Relaxed structures: CaAl2SiO6

In CaAl2SiO6, every Al atom was replaced by Sc, Ga or In. Each began in the structure of CaAl2SiO6, and the atoms and the lattice relaxed within its symmetry.

CaAl2SiO6 (Cc), relaxed in HSE06 (VASP):
{"group": "Cc", "cell": {"a": 9.648, "b": 8.642, "c": 5.273, "beta": 106.05}, "sites": [["Al", "4a", 0.2012, 0.0981, 0.533], ["Al", "4a", 0.4897, 0.0895, 0.9796], ["Ca", "4a", 0.4991, 0.313, 0.5005], ["O", "4a", 0.1006, 0.4106, 0.866], ["O", "4a", 0.1249, 0.0247, 0.7682], ["O", "4a", 0.1259, 0.2772, 0.4229], ["O", "4a", 0.3347, 0.4905, 0.7294], ["O", "4a", 0.3572, 0.2429, 0.0345], ["O", "4a", 0.3917, 0.073, 0.6174], ["Si", "4a", 0.2754, 0.4041, 0.9572]]}

CaAl2SiO6 (Cc), relaxed in PBEsol (VASP):
{"group": "Cc", "cell": {"a": 9.659, "b": 8.629, "c": 5.27, "beta": 105.96}, "sites": [["Al", "4a", 0.2013, 0.0986, 0.5328], ["Al", "4a", 0.4901, 0.0887, 0.9799], ["Ca", "4a", 0.4981, 0.3141, 0.5014], ["O", "4a", 0.0995, 0.4095, 0.8657], ["O", "4a", 0.1234, 0.0264, 0.7691], ["O", "4a", 0.1268, 0.2786, 0.4191], ["O", "4a", 0.3362, 0.4887, 0.7283], ["O", "4a", 0.3579, 0.2409, 0.0385], ["O", "4a", 0.392, 0.0742, 0.6164], ["Si", "4a", 0.2753, 0.4029, 0.9575]]}

CaSc2SiO6 (Cc), relaxed in PBEsol (VASP):
{"group": "Cc", "cell": {"a": 10.744, "b": 8.886, "c": 5.484, "beta": 108.56}, "sites": [["Ca", "4a", 0.0088, 0.181, 0.011], ["O", "4a", 0.1102, 0.3989, 0.8697], ["O", "4a", 0.1103, 0.0253, 0.8023], ["O", "4a", 0.1297, 0.2829, 0.3968], ["O", "4a", 0.3228, 0.4833, 0.2594], ["O", "4a", 0.3444, 0.2479, 0.9761], ["O", "4a", 0.3976, 0.085, 0.579], ["Sc", "4a", 0.2106, 0.1092, 0.5883], ["Sc", "4a", 0.4954, 0.0901, 0.9646], ["Si", "4a", 0.2706, 0.409, 0.9615]]}

CaSc2SiO6 (Cc), relaxed in r2SCAN (VASP):
{"group": "Cc", "cell": {"a": 10.77, "b": 8.948, "c": 5.494, "beta": 108.59}, "sites": [["Ca", "4a", 0.0064, 0.1817, 0.0078], ["O", "4a", 0.1098, 0.0262, 0.8028], ["O", "4a", 0.1122, 0.3996, 0.8701], ["O", "4a", 0.1295, 0.282, 0.396], ["O", "4a", 0.3217, 0.4853, 0.2571], ["O", "4a", 0.3455, 0.2507, 0.9795], ["O", "4a", 0.3973, 0.0839, 0.5792], ["Sc", "4a", 0.2101, 0.1087, 0.5882], ["Sc", "4a", 0.4965, 0.0902, 0.9656], ["Si", "4a", 0.2715, 0.4096, 0.9623]]}

CaGa2SiO6 (Cc), relaxed in PBEsol (VASP):
{"group": "Cc", "cell": {"a": 9.912, "b": 8.753, "c": 5.371, "beta": 106.02}, "sites": [["Ca", "4a", 0.4967, 0.3141, 0.4982], ["Ga", "4a", 0.2015, 0.0999, 0.5333], ["Ga", "4a", 0.4923, 0.093, 0.9839], ["O", "4a", 0.1042, 0.4013, 0.8692], ["O", "4a", 0.1141, 0.0318, 0.7681], ["O", "4a", 0.1302, 0.2832, 0.3976], ["O", "4a", 0.3323, 0.4878, 0.7329], ["O", "4a", 0.3587, 0.2466, 0.0478], ["O", "4a", 0.3949, 0.0762, 0.6131], ["Si", "4a", 0.2755, 0.4052, 0.9646]]}

CaGa2SiO6 (Cc), relaxed in r2SCAN (VASP):
{"group": "Cc", "cell": {"a": 9.905, "b": 8.785, "c": 5.372, "beta": 106.01}, "sites": [["Ca", "4a", 0.4957, 0.3135, 0.4983], ["Ga", "4a", 0.2013, 0.0997, 0.5339], ["Ga", "4a", 0.4927, 0.0926, 0.9844], ["O", "4a", 0.1053, 0.4021, 0.8692], ["O", "4a", 0.1145, 0.0316, 0.7693], ["O", "4a", 0.1304, 0.2827, 0.4001], ["O", "4a", 0.3311, 0.4892, 0.7326], ["O", "4a", 0.3588, 0.2483, 0.0429], ["O", "4a", 0.3948, 0.0746, 0.6141], ["Si", "4a", 0.2758, 0.4058, 0.9638]]}

CaIn2SiO6 (Cc), relaxed in HSE06 (VASP):
{"group": "Cc", "cell": {"a": 10.762, "b": 9.178, "c": 5.59, "beta": 107.69}, "sites": [["Ca", "4a", 0.0014, 0.1865, 0.9928], ["In", "4a", 0.2049, 0.106, 0.5644], ["In", "4a", 0.4991, 0.0933, 0.9826], ["O", "4a", 0.1014, 0.0353, 0.7849], ["O", "4a", 0.1167, 0.3947, 0.876], ["O", "4a", 0.1288, 0.2842, 0.3694], ["O", "4a", 0.3202, 0.4968, 0.2534], ["O", "4a", 0.3552, 0.2596, 0.0236], ["O", "4a", 0.3975, 0.0811, 0.5875], ["Si", "4a", 0.2753, 0.4109, 0.974]]}

CaIn2SiO6 (Cc), relaxed in PBEsol (VASP):
{"group": "Cc", "cell": {"a": 10.779, "b": 9.081, "c": 5.587, "beta": 108.07}, "sites": [["Ca", "4a", 0.002, 0.1846, 0.9961], ["In", "4a", 0.2062, 0.107, 0.5712], ["In", "4a", 0.4996, 0.0927, 0.9809], ["O", "4a", 0.0974, 0.0317, 0.7809], ["O", "4a", 0.1149, 0.3921, 0.8766], ["O", "4a", 0.1329, 0.2879, 0.3688], ["O", "4a", 0.3218, 0.4962, 0.2559], ["O", "4a", 0.3532, 0.2545, 0.0222], ["O", "4a", 0.3979, 0.0853, 0.5818], ["Si", "4a", 0.2747, 0.4099, 0.9742]]}

CaSc2SiO6 (Cc), held on the lattice of CaAl2SiO6, relaxed in HSE06 (VASP):
{"group": "Cc", "cell": {"a": 9.65, "b": 8.643, "c": 5.274, "beta": 106.06}, "sites": [["Ca", "4a", 0.4871, 0.3209, 0.5196], ["O", "4a", 0.0975, 0.0185, 0.8179], ["O", "4a", 0.1055, 0.3794, 0.8592], ["O", "4a", 0.1543, 0.2981, 0.3738], ["O", "4a", 0.327, 0.4943, 0.7313], ["O", "4a", 0.3573, 0.2443, 0.0017], ["O", "4a", 0.3947, 0.0852, 0.5821], ["Sc", "4a", 0.0028, 0.4174, 0.463], ["Sc", "4a", 0.1993, 0.1186, 0.597], ["Si", "4a", 0.2751, 0.4042, 0.9631]]}

CaSc2SiO6 (Cc), held on the lattice of CaAl2SiO6, relaxed in PBEsol (VASP):
{"group": "Cc", "cell": {"a": 9.66, "b": 8.628, "c": 5.27, "beta": 105.96}, "sites": [["Ca", "4a", 0.4882, 0.3222, 0.519], ["O", "4a", 0.0982, 0.0167, 0.8163], ["O", "4a", 0.1038, 0.3776, 0.8576], ["O", "4a", 0.1545, 0.3007, 0.3705], ["O", "4a", 0.329, 0.4922, 0.7331], ["O", "4a", 0.3571, 0.2417, 0.008], ["O", "4a", 0.3945, 0.0875, 0.581], ["Sc", "4a", 0.0017, 0.418, 0.4613], ["Sc", "4a", 0.1992, 0.1207, 0.5957], ["Si", "4a", 0.2743, 0.4032, 0.9661]]}

CaSc2SiO6 (Cc), held on the lattice of CaAl2SiO6, relaxed in r2SCAN (VASP):
{"group": "Cc", "cell": {"a": 9.63, "b": 8.637, "c": 5.27, "beta": 105.87}, "sites": [["Ca", "4a", 0.015, 0.1785, 0.9802], ["O", "4a", 0.1066, 0.4149, 0.9189], ["O", "4a", 0.14, 0.2555, 0.4946], ["O", "4a", 0.1735, 0.0074, 0.7707], ["O", "4a", 0.3441, 0.2005, 0.1307], ["O", "4a", 0.3942, 0.124, 0.643], ["O", "4a", 0.4032, 0.4834, 0.6788], ["Sc", "4a", 0.3019, 0.3789, 0.8992], ["Sc", "4a", 0.4965, 0.0813, 0.0392], ["Si", "4a", 0.2246, 0.0967, 0.536]]}
